Relaxed structures: Mg3S2Se

One point defect at a time was put into Mg3S2Se: Mg vacancy (site 2 of 3); S vacancy (site 1 of 2); Se-on-S antisite (site 2 of 2). The perfect cell has 72 atoms. Its lattice was held, and the atoms relaxed.

Mg3S2Se (Cc), relaxed in r2SCAN:
{"group": "Cc", "cell": {"a": 7.048, "b": 12.214, "c": 7.043, "beta": 109.4}, "sites": [["Mg", "4a", 0.4815, 0.0894, 0.4873], ["Mg", "4a", 0.4842, 0.2565, 0.9994], ["Mg", "4a", 0.4994, 0.4172, 0.5004], ["S", "4a", 0.1131, 0.0828, 0.3706], ["S", "4a", 0.1139, 0.2476, 0.8703], ["Se", "4a", 0.1137, 0.4149, 0.3718]]}

A neutral Mg vacancy (site 2 of 3) in Mg3S2Se (Cc), 72-atom cell, spin-polarized, relaxed in r2SCAN:
71
Lattice="8.233 6.107 6.6417 -8.233 6.107 -6.6417 -4.677 0 13.2871" pbc="T T T"
Mg -5.723 7.269 -3.29
S -3.442 7.137 -2.467
S -3.369 3.124 -2.399
Se -7.045 5.205 -2.398
Mg -3.402 3.118 0.028
Mg -3.519 7.115 -0.007
Mg 0.097 5.015 0.083
Mg -6.902 4.922 0.169
Se -8.127 7.101 0.799
Se -1.111 7.143 0.839
S -1.114 11.2 0.836
S -1.089 3.018 0.876
S -4.597 5.088 0.89
S -4.629 9.127 0.859
Mg -1.046 2.977 3.328
Mg -4.673 5.092 3.344
Mg 2.356 5.157 3.307
Mg -4.592 9.082 3.32
Mg -1.227 11.176 3.269
Mg -8.107 7.185 3.387
Mg -1.053 7.216 3.39
S -2.256 1.005 4.177
S -5.794 3.08 4.194
S 1.261 3.098 4.177
Se -9.318 5.065 4.163
Se -2.254 5.068 4.183
Se 4.771 5.072 4.162
S -5.792 7.117 4.174
S 1.207 7.091 4.223
S -2.289 9.184 4.185
Mg -2.339 0.992 6.634
Mg 1.307 3.131 6.637
Mg -5.855 7.127 6.636
Mg 1.194 7.094 6.644
Mg -5.752 3.13 6.659
Mg -9.286 5.011 6.738
Mg -2.228 5.007 6.735
Mg 4.796 5.017 6.708
Mg -2.23 9.228 6.65
S -3.434 3.01 7.499
S -6.953 5.107 7.487
S 0.088 5.068 7.522
Se -3.438 7.135 7.497
Se 3.607 7.139 7.512
Se -10.485 7.159 7.467
S -6.972 9.136 7.494
S 0.067 9.091 7.537
S -3.439 11.192 7.502
Mg -7.041 5.113 9.94
Mg -3.405 2.957 9.963
Mg 0.019 5.093 9.978
Mg -6.921 9.101 9.956
Mg 0.12 9.057 10.001
Mg -3.51 11.196 9.963
Mg -3.407 7.198 10.054
Mg 3.639 7.195 10.056
S -4.62 1.002 10.816
S -1.087 3.063 10.802
Se -4.612 5.054 10.811
Se 2.439 5.066 10.823
S -4.622 9.184 10.811
S -1.093 7.103 10.851
Mg -4.678 1.01 13.272
Mg -1.042 3.148 13.269
Mg -1.177 7.16 13.332
Mg -4.563 9.235 13.283
Mg 2.465 5.024 13.376
S -2.256 5.097 14.136
Se 1.265 7.151 14.137
S -2.285 9.177 14.095
Mg 1.268 7.22 16.69

A neutral Mg vacancy (site 2 of 3) in Mg3S2Se (Cc), 72-atom cell, spin-polarized, relaxed in PBEsol:
71
Lattice="8.2186 6.0968 6.6308 -8.2186 6.0968 -6.6308 -4.6655 0 13.2611" pbc="T T T"
Mg -5.74 7.184 -3.263
Se -6.903 4.997 -2.498
S -3.443 7.138 -2.462
S -3.403 3.147 -2.399
Mg -3.398 3.134 0.027
Mg -3.52 7.111 -0.01
Mg -6.88 4.906 0.08
Mg 0.093 5.009 0.088
Se -8.104 7.069 0.796
Se -1.112 7.14 0.837
S -1.114 11.193 0.842
S -1.091 3.018 0.876
S -4.596 5.093 0.884
S -4.623 9.117 0.864
Mg -1.039 2.957 3.324
Mg -4.675 5.088 3.33
Mg 2.347 5.117 3.307
Mg -4.575 9.076 3.318
Mg -1.138 11.142 3.283
Mg -8.088 7.176 3.376
Mg -1.061 7.208 3.387
S -2.227 0.979 4.167
S -5.775 3.074 4.188
S 1.262 3.061 4.174
Se -9.307 5.056 4.159
Se -2.252 5.05 4.17
Se 4.758 5.074 4.163
S -5.779 7.112 4.168
S 1.196 7.054 4.216
S -2.279 9.177 4.183
Mg -2.323 0.99 6.618
Mg -5.737 3.133 6.647
Mg 1.304 3.114 6.63
Mg -5.842 7.125 6.623
Mg 1.185 7.084 6.636
Mg -2.219 9.221 6.641
Mg -9.267 5.026 6.736
Mg -2.22 4.997 6.722
Mg 4.784 5.015 6.712
S -3.423 3.003 7.483
S -6.936 5.107 7.473
S 0.091 5.055 7.511
Se -3.427 7.126 7.483
Se 3.599 7.142 7.498
Se -10.473 7.164 7.453
S -6.959 9.128 7.48
S 0.072 9.085 7.521
S -3.431 11.18 7.49
Mg -3.4 2.95 9.941
Mg -7.036 5.121 9.923
Mg -6.916 9.093 9.937
Mg -3.514 11.185 9.944
Mg 0.016 5.088 9.963
Mg -3.403 7.192 10.037
Mg 3.656 7.184 10.04
Mg 0.132 9.045 9.979
S -4.627 1.008 10.792
S -1.088 3.058 10.782
Se -4.607 5.045 10.79
Se 2.434 5.066 10.805
S -1.092 7.099 10.837
S -4.617 9.174 10.791
Mg -4.675 1.013 13.244
Mg -1.038 3.154 13.246
Mg -1.18 7.156 13.313
Mg -4.566 9.237 13.256
Mg 2.462 5.024 13.356
S -2.252 5.096 14.112
Se 1.257 7.15 14.115
S -2.289 9.181 14.08
Mg 1.245 7.232 16.667

A neutral S vacancy (site 1 of 2) in Mg3S2Se (Cc), 72-atom cell, relaxed in r2SCAN:
71
Lattice="8.233 6.107 6.6417 -8.233 6.107 -6.6417 -4.677 0 13.2871" pbc="T T T"
Mg -5.89 7.384 -3.154
Se -6.964 5.108 -2.476
S -3.518 7.146 -2.467
S -3.466 3.081 -2.438
Mg 0.004 1.015 0.004
Mg -3.39 3.133 0.033
Mg -3.526 7.123 -0.01
Mg -6.94 5.014 0.08
Mg 0.096 5.013 0.086
Se -1.109 7.148 0.85
Se -8.121 7.178 0.807
S -4.663 9.133 0.82
S -1.077 3.024 0.909
S -4.615 5.094 0.867
S -1.105 11.2 0.855
Mg -4.648 5.081 3.326
Mg -4.591 9.086 3.295
Mg 2.46 9.075 3.333
Mg -1.152 11.203 3.32
Mg -0.855 2.965 3.386
Mg 2.244 4.929 3.386
Mg -8.098 7.213 3.378
Mg -1.064 7.195 3.407
S -2.211 1.04 4.179
S -5.789 3.084 4.194
Se -2.206 5.026 4.169
Se 4.709 5.038 4.165
Se -9.315 5.089 4.182
S -5.773 7.111 4.169
S 1.26 7.078 4.179
S -2.278 9.188 4.17
Mg 1.305 3.135 6.446
Mg -2.322 1.015 6.638
Mg -5.856 7.117 6.634
Mg 1.197 7.118 6.64
Mg -2.225 9.238 6.639
Mg -5.761 3.132 6.661
Mg -2.225 5.006 6.725
Mg 4.805 5.009 6.719
Mg -9.304 5.038 6.751
S -3.446 3.022 7.509
S -6.973 5.102 7.51
S 0.113 5.064 7.459
Se -3.432 7.138 7.489
Se 3.618 7.148 7.499
S -6.968 9.131 7.497
S 0.083 9.132 7.51
S -3.431 11.205 7.499
Se -10.507 7.175 7.556
Mg 0.04 5.086 9.936
Mg -3.415 2.975 9.975
Mg -7.071 5.113 9.972
Mg -3.408 7.194 10.047
Mg -6.936 9.08 9.966
Mg 0.127 9.084 9.984
Mg -3.504 11.206 9.962
Mg 3.684 7.22 10.051
S -4.632 1.006 10.828
S -1.092 3.084 10.819
Se -4.637 5.073 10.818
Se 2.459 5.083 10.804
S -1.082 7.103 10.829
S -4.62 9.189 10.819
Mg -1.052 3.132 13.29
Mg -1.165 7.099 13.305
Mg -4.572 9.238 13.286
Mg 2.475 5.015 13.362
Se 1.261 7.138 14.144
S -2.274 5.071 14.193
S -2.264 9.132 14.151
Mg 1.264 7.18 16.7

A neutral S vacancy (site 1 of 2) in Mg3S2Se (Cc), 72-atom cell, relaxed in PBEsol:
71
Lattice="8.2186 6.0968 6.6308 -8.2186 6.0968 -6.6308 -4.6655 0 13.2611" pbc="T T T"
Mg -5.89 7.382 -3.142
Se -6.948 5.101 -2.476
S -3.521 7.138 -2.465
S -3.461 3.078 -2.43
Mg 0.003 1.014 0.005
Mg -3.378 3.131 0.037
Mg -3.524 7.112 -0.012
Mg -6.926 5.003 0.079
Mg 0.096 5.001 0.09
Se -1.109 7.136 0.847
Se -8.1 7.173 0.795
S -4.662 9.117 0.813
S -1.072 3.017 0.918
S -4.605 5.087 0.865
S -1.102 11.182 0.853
Mg -4.636 5.071 3.319
Mg -4.582 9.069 3.283
Mg 2.457 9.054 3.328
Mg -1.15 11.185 3.312
Mg -0.83 2.956 3.388
Mg 2.228 4.906 3.384
Mg -8.079 7.206 3.365
Mg -1.06 7.184 3.403
S -2.197 1.043 4.171
S -5.777 3.081 4.188
Se -2.195 5.011 4.159
Se 4.693 5.03 4.156
Se -9.296 5.084 4.171
S -5.759 7.098 4.159
S 1.26 7.059 4.171
S -2.275 9.174 4.161
Mg 1.305 3.134 6.409
Mg -2.316 1.013 6.624
Mg -5.748 3.129 6.649
Mg -5.845 7.105 6.618
Mg 1.194 7.106 6.627
Mg -2.219 9.224 6.624
Mg -9.286 5.029 6.74
Mg -2.217 4.993 6.713
Mg 4.797 4.997 6.708
S 0.119 5.051 7.44
S -3.439 3.015 7.496
S -6.958 5.095 7.496
Se -3.424 7.125 7.472
Se 3.613 7.137 7.484
Se -10.487 7.165 7.546
S -6.954 9.115 7.481
S 0.083 9.115 7.498
S -3.421 11.187 7.484
Mg 0.043 5.077 9.912
Mg -6.923 9.063 9.945
Mg -3.497 11.188 9.942
Mg -3.407 2.969 9.957
Mg -7.064 5.108 9.952
Mg -3.399 7.184 10.029
Mg 3.686 7.215 10.035
Mg 0.129 9.066 9.967
S -4.623 1.004 10.809
S -1.088 3.081 10.798
Se -4.631 5.065 10.797
Se 2.46 5.078 10.781
S -1.077 7.088 10.81
S -4.612 9.175 10.797
Mg -1.047 3.129 13.264
Mg 2.474 5.004 13.337
Mg -1.163 7.083 13.28
Mg -4.559 9.224 13.259
Se 1.26 7.125 14.117
S -2.257 9.114 14.125
S -2.267 5.06 14.173
Mg 1.263 7.17 16.672

A neutral Se-on-S antisite (site 2 of 2) in Mg3S2Se (Cc), 72-atom cell, relaxed in r2SCAN:
72
Lattice="8.233 6.107 6.6417 -8.233 6.107 -6.6417 -4.677 0 13.2871" pbc="T T T"
Mg -5.782 7.202 -3.236
Se -6.977 5.068 -2.471
S -3.472 3.069 -2.436
S -3.466 7.134 -2.439
Mg -0.013 1.019 -0.005
Mg -3.422 3.125 0.021
Mg -3.529 7.124 0.014
Mg -6.939 5.013 0.083
Mg 0.105 5.012 0.101
S -1.115 3.028 0.869
S -4.622 5.094 0.866
Se -8.135 7.143 0.853
Se -1.112 7.138 0.859
S -4.631 9.141 0.86
S -1.102 11.201 0.855
Mg -1.059 2.975 3.33
Mg -4.686 5.095 3.323
Mg 2.36 5.096 3.324
Mg -4.574 9.094 3.316
Mg 2.461 9.081 3.324
Mg -1.159 11.202 3.314
Mg -8.115 7.2 3.407
Mg -1.07 7.199 3.411
S -2.264 1.007 4.179
S -5.79 3.069 4.162
S 1.247 3.085 4.185
Se -9.333 5.068 4.151
Se -2.271 5.067 4.178
Se 4.779 5.068 4.168
S -5.783 7.132 4.159
S 1.253 7.118 4.182
S -2.271 9.194 4.182
Mg -2.313 1.002 6.639
Mg -5.707 3.064 6.617
Mg 1.295 3.135 6.647
Mg 1.189 7.117 6.64
Mg -5.81 7.191 6.609
Mg -2.211 9.249 6.645
Mg -9.374 5.015 6.699
Mg -2.235 5.013 6.73
Mg 4.811 5.014 6.717
S -3.418 3.01 7.508
Se -6.962 5.098 7.506
S 0.086 5.095 7.505
Se 3.606 7.135 7.49
Se -10.513 7.163 7.497
Se -3.413 7.158 7.498
S 0.091 9.134 7.504
S -6.97 9.151 7.505
S -3.437 11.203 7.492
Mg -3.516 11.202 9.949
Mg -3.396 2.971 9.972
Mg 0.022 5.095 9.963
Mg 3.649 7.188 10.037
Mg -6.925 9.08 9.967
Mg 0.127 9.08 9.967
Mg -7.029 5.096 10.057
Mg -3.406 7.202 10.052
S -4.612 1.011 10.823
S -1.087 3.082 10.827
Se -4.592 5.067 10.839
Se 2.44 5.068 10.814
S -1.082 7.119 10.825
S -4.619 9.188 10.824
Mg -1.045 3.135 13.289
Mg -1.153 7.118 13.283
Mg -4.589 9.228 13.287
Mg 2.472 5.02 13.365
Se 1.264 7.133 14.139
S -2.287 9.117 14.148
S -2.249 5.096 14.154
Mg 1.299 7.202 16.691

A neutral Se-on-S antisite (site 2 of 2) in Mg3S2Se (Cc), 72-atom cell, relaxed in PBEsol:
72
Lattice="8.2186 6.0968 6.6308 -8.2186 6.0968 -6.6308 -4.6655 0 13.2611" pbc="T T T"
Mg -5.771 7.192 -3.229
Se -6.965 5.059 -2.468
S -3.467 3.065 -2.43
S -3.46 7.123 -2.434
Mg -0.015 1.016 -0.006
Mg -3.415 3.122 0.022
Mg -3.525 7.111 0.014
Mg -6.924 5.001 0.083
Mg 0.107 5 0.103
Se -8.118 7.131 0.849
S -1.113 3.021 0.868
S -4.613 5.086 0.864
Se -1.11 7.125 0.856
S -4.623 9.125 0.858
S -1.099 11.183 0.854
Mg -1.055 2.967 3.324
Mg -4.678 5.087 3.316
Mg 2.355 5.088 3.317
Mg -4.563 9.077 3.308
Mg 2.459 9.063 3.318
Mg -1.158 11.184 3.306
Mg -8.098 7.191 3.401
Mg -1.066 7.19 3.405
Se -9.314 5.059 4.138
S -5.77 7.12 4.148
S -2.258 1.006 4.171
S -5.778 3.065 4.152
S 1.245 3.082 4.178
Se -2.265 5.058 4.169
Se 4.772 5.06 4.158
S 1.252 7.106 4.175
S -2.266 9.18 4.175
Mg -2.308 0.999 6.625
Mg -5.692 3.059 6.601
Mg 1.295 3.133 6.634
Mg 1.185 7.104 6.627
Mg -5.798 7.181 6.593
Mg -2.204 9.236 6.631
Mg -9.357 5.004 6.686
Mg -2.23 5.002 6.718
Mg 4.805 5.002 6.705
S -3.409 3.002 7.494
Se -6.946 5.09 7.491
S 0.088 5.087 7.491
Se -3.403 7.147 7.482
Se 3.6 7.122 7.475
Se -10.492 7.153 7.48
S -6.957 9.134 7.491
S 0.092 9.117 7.491
S -3.429 11.185 7.478
Mg 0.021 5.087 9.943
Mg -6.908 9.061 9.946
Mg 0.13 9.062 9.949
Mg -3.51 11.183 9.928
Mg -3.387 2.964 9.952
Mg -7.016 5.089 10.04
Mg -3.398 7.193 10.034
Mg 3.645 7.178 10.019
S -4.6 1.009 10.802
S -1.084 3.078 10.807
Se -4.58 5.058 10.817
Se 2.436 5.06 10.793
S -1.078 7.107 10.804
S -4.609 9.175 10.803
Mg -1.039 3.132 13.263
Mg 2.47 5.009 13.342
Mg -1.151 7.106 13.256
Mg -4.577 9.214 13.261
S -2.241 5.088 14.127
Se 1.262 7.122 14.112
S -2.283 9.099 14.121
Mg 1.301 7.194 16.662
